Relaxed structures: YTaO4

Shear strain was applied to YTaO4 between [100] and [010]. The strain is the decrease of the right angle between them, in hundredths of a radian. Only the atoms relaxed in the strained cells.

YTaO4 (P2/c), relaxed in HSE06 (our DFT code):
{"group": "P2/c", "cell": {"a": 5.111, "b": 5.474, "c": 5.292, "beta": 96.51}, "sites": [["O", "4g", 0.2503, 0.0877, 0.1007], ["O", "4g", 0.2705, 0.4345, 0.4975], ["Ta", "2f", 0.5, 0.3078, 0.25], ["Y", "2e", 0, 0.2315, 0.75]]}

YTaO4 (P2/c), relaxed in BEEF-vdW (VASP):
{"group": "P2/c", "cell": {"a": 5.154, "b": 5.556, "c": 5.35, "beta": 96.16}, "sites": [["O", "4g", 0.2506, 0.0883, 0.099], ["O", "4g", 0.2696, 0.4321, 0.4977], ["Ta", "2f", 0.5, 0.3061, 0.25], ["Y", "2e", 0, 0.2323, 0.75]]}

YTaO4 (P2/c), +1.2% shear strain between [100] and [010], relaxed in HSE06 (our DFT code):
{"group": "P-1", "cell": {"a": 5.111, "b": 5.292, "c": 5.476, "alpha": 89.92, "beta": 89.31, "gamma": 83.49}, "sites": [["O", "2i", 0.2498, 0.3997, 0.9124], ["O", "2i", 0.2509, 0.8991, 0.088], ["O", "2i", 0.2701, 0.0028, 0.5659], ["O", "2i", 0.2709, 0.5022, 0.4347], ["Ta", "2i", 0.4986, 0.7511, 0.3078], ["Y", "2i", 0.0004, 0.251, 0.2315]]}

YTaO4 (P2/c), +1.2% shear strain between [100] and [010], relaxed in PBEsol (our DFT code):
{"group": "P-1", "cell": {"a": 5.1, "b": 5.284, "c": 5.419, "alpha": 89.92, "beta": 89.31, "gamma": 83.31}, "sites": [["O", "2i", 0.2497, 0.4014, 0.919], ["O", "2i", 0.2508, 0.9006, 0.0806], ["O", "2i", 0.2662, 0.0097, 0.5609], ["O", "2i", 0.2673, 0.5085, 0.4389], ["Ta", "2i", 0.4985, 0.7512, 0.305], ["Y", "2i", 0.0004, 0.2506, 0.2346]]}

YTaO4 (P2/c), +1.2% shear strain between [100] and [010], relaxed in r2SCAN (our DFT code):
{"group": "P-1", "cell": {"a": 5.116, "b": 5.305, "c": 5.46, "alpha": 89.92, "beta": 89.31, "gamma": 83.53}, "sites": [["O", "2i", 0.2507, 0.401, 0.9158], ["O", "2i", 0.2519, 0.9003, 0.084], ["O", "2i", 0.2678, 0.008, 0.5633], ["O", "2i", 0.2688, 0.5071, 0.4366], ["Ta", "2i", 0.4985, 0.7512, 0.3053], ["Y", "2i", 0.0004, 0.2508, 0.234]]}

YTaO4 (P2/c), +1.2% shear strain between [100] and [010], relaxed in BEEF-vdW (VASP):
{"group": "P-1", "cell": {"a": 5.154, "b": 5.351, "c": 5.555, "alpha": 89.92, "beta": 89.31, "gamma": 83.84}, "sites": [["O", "2i", 0.2501, 0.4012, 0.9118], ["O", "2i", 0.2511, 0.9009, 0.0883], ["O", "2i", 0.2693, 0.0026, 0.5681], ["O", "2i", 0.2699, 0.5023, 0.4324], ["Ta", "2i", 0.4984, 0.7513, 0.306], ["Y", "2i", 0.0004, 0.2511, 0.2323]]}

YTaO4 (P2/c), +2.4% shear strain between [100] and [010], relaxed in HSE06 (our DFT code):
{"group": "P-1", "cell": {"a": 5.111, "b": 5.292, "c": 5.476, "alpha": 89.84, "beta": 88.62, "gamma": 83.49}, "sites": [["O", "2i", 0.2494, 0.4002, 0.9126], ["O", "2i", 0.2515, 0.8991, 0.0881], ["O", "2i", 0.2696, 0.0032, 0.5663], ["O", "2i", 0.2712, 0.5021, 0.4351], ["Ta", "2i", 0.4972, 0.7522, 0.3076], ["Y", "2i", 0.0009, 0.252, 0.2317]]}

YTaO4 (P2/c), +2.4% shear strain between [100] and [010], relaxed in PBEsol (our DFT code):
{"group": "P-1", "cell": {"a": 5.101, "b": 5.284, "c": 5.419, "alpha": 89.84, "beta": 88.62, "gamma": 83.31}, "sites": [["O", "2i", 0.2492, 0.402, 0.9189], ["O", "2i", 0.2515, 0.9005, 0.0804], ["O", "2i", 0.2656, 0.0105, 0.5608], ["O", "2i", 0.2678, 0.5081, 0.4387], ["Ta", "2i", 0.4971, 0.7524, 0.3048], ["Y", "2i", 0.0007, 0.2513, 0.2348]]}

YTaO4 (P2/c), +2.4% shear strain between [100] and [010], relaxed in r2SCAN (our DFT code):
{"group": "P-1", "cell": {"a": 5.116, "b": 5.305, "c": 5.46, "alpha": 89.84, "beta": 88.62, "gamma": 83.53}, "sites": [["O", "2i", 0.2502, 0.4015, 0.9157], ["O", "2i", 0.2525, 0.9003, 0.0838], ["O", "2i", 0.2673, 0.0086, 0.5633], ["O", "2i", 0.2692, 0.5069, 0.4366], ["Ta", "2i", 0.4971, 0.7524, 0.3051], ["Y", "2i", 0.0009, 0.2516, 0.2341]]}

YTaO4 (P2/c), +2.4% shear strain between [100] and [010], relaxed in BEEF-vdW (VASP):
{"group": "P-1", "cell": {"a": 5.154, "b": 5.351, "c": 5.555, "alpha": 89.85, "beta": 88.62, "gamma": 83.83}, "sites": [["O", "2i", 0.2498, 0.4017, 0.912], ["O", "2i", 0.2516, 0.901, 0.0884], ["O", "2i", 0.2689, 0.003, 0.5684], ["O", "2i", 0.2702, 0.5023, 0.4326], ["Ta", "2i", 0.4968, 0.7525, 0.3058], ["Y", "2i", 0.0008, 0.2523, 0.2325]]}

YTaO4 (P2/c), +3.6% shear strain between [100] and [010], relaxed in HSE06 (our DFT code):
{"group": "P-1", "cell": {"a": 5.111, "b": 5.292, "c": 5.476, "alpha": 89.76, "beta": 87.94, "gamma": 83.49}, "sites": [["O", "2i", 0.249, 0.4009, 0.9128], ["O", "2i", 0.2522, 0.8993, 0.0883], ["O", "2i", 0.2691, 0.0038, 0.5666], ["O", "2i", 0.2714, 0.5021, 0.4353], ["Ta", "2i", 0.4958, 0.7534, 0.3074], ["Y", "2i", 0.0014, 0.253, 0.232]]}

YTaO4 (P2/c), +3.6% shear strain between [100] and [010], relaxed in PBEsol (our DFT code):
{"group": "P-1", "cell": {"a": 5.101, "b": 5.284, "c": 5.42, "alpha": 89.76, "beta": 87.94, "gamma": 83.31}, "sites": [["O", "2i", 0.2487, 0.4028, 0.9188], ["O", "2i", 0.2522, 0.9005, 0.0801], ["O", "2i", 0.265, 0.0114, 0.5607], ["O", "2i", 0.2683, 0.5078, 0.4385], ["Ta", "2i", 0.4957, 0.7536, 0.3045], ["Y", "2i", 0.0011, 0.2519, 0.235]]}

YTaO4 (P2/c), +3.6% shear strain between [100] and [010], relaxed in r2SCAN (our DFT code):
{"group": "P-1", "cell": {"a": 5.116, "b": 5.305, "c": 5.46, "alpha": 89.76, "beta": 87.94, "gamma": 83.53}, "sites": [["O", "2i", 0.2497, 0.4022, 0.9157], ["O", "2i", 0.2533, 0.9004, 0.0835], ["O", "2i", 0.2667, 0.0094, 0.5632], ["O", "2i", 0.2696, 0.5069, 0.4364], ["Ta", "2i", 0.4956, 0.7537, 0.3048], ["Y", "2i", 0.0013, 0.2523, 0.2344]]}

YTaO4 (P2/c), +3.6% shear strain between [100] and [010], relaxed in BEEF-vdW (VASP):
{"group": "P-1", "cell": {"a": 5.155, "b": 5.351, "c": 5.556, "alpha": 89.77, "beta": 87.94, "gamma": 83.83}, "sites": [["O", "2i", 0.2494, 0.4022, 0.9121], ["O", "2i", 0.2522, 0.9012, 0.0884], ["O", "2i", 0.2684, 0.0035, 0.5687], ["O", "2i", 0.2704, 0.5025, 0.4328], ["Ta", "2i", 0.4952, 0.7538, 0.3056], ["Y", "2i", 0.0013, 0.2534, 0.2328]]}
